Crystal record: LaLuSc2O6 (I-42m)

This crystal was modelled from LaYAl2O6 (I-42m; itself made from LaAlO3 by substitution) by replacing Y by Bi, then replacing Al by Sc, then replacing Bi by Lu.

The geometry is from PBE (VASP, 520 eV cutoff) under symmetry constraints. Single-point runs followed with r2SCAN (VASP). Values from the machine-learned potential MACE-MPA-0 follow a separate relaxation.

Computing times, on virtual CPUs of a shared server
Method | k-points | One run
PBE (VASP) | 6×6×6 | 4.9 min on 1 CPU
r2SCAN (VASP) | 6×6×6 | 4.1 min on 4 CPUs
MACE-MPA-0 | n/a | under 1 s on 1 CPU
One run is the wall time to compute the 10-atom cell from scratch, at fixed geometry with those k-points, plus any analysis of its bands, orbitals and charges, which differs between methods.

A machine-learned potential finds that this structure, once disturbed, distorts and gains at least 125 meV per atom. PBE (VASP): With the Lu_3 pseudopotential, Lu's bonds to O and F come out up to about 1% shorter than in all-electron runs with the same functional, and volumes up to 4% smaller.

The crystal is tetragonal (I-42m). Its primitive cell in extended XYZ format, in Å:
10
Lattice="-2.826 2.826 4.0198 2.826 -2.826 4.0198 2.826 2.826 -4.0198" pbc="T T T"
O 1.882 1.882 1.836
O 0.944 0.944 5.855
O 0.944 -0.944 2.184
O -0.944 0.944 2.184
O 0 2.826 0
O 2.826 0 0
Sc 0 2.826 2.01
Sc 2.826 0 2.01
Lu 0 0 4.02
La 0 0 0

La has 8 O at 2.56 to 2.83 Å; Lu has 4 O at 2.27 Å; Sc has 6 O at 2.01 to 2.11 Å.

Property | PBE | MACE-MPA-0 | r2SCAN
Band gap (eV) | 3.46 | n/a | 3.90
Formation energy (eV/atom) | −3.405 | −3.555 | n/a
Volume per atom (Å³) | 12.84 | 12.80 | n/a
Harmonic-mean electron mass (m_e) | 1.387 | n/a | n/a

In PBE the gap is direct; the valence edge is mainly O p; the conduction edge is mainly La d and Lu d.

At 0 K, MACE-MPA-0 finds it unstable, with imaginary vibration at the zone centre (down to 217i cm⁻¹).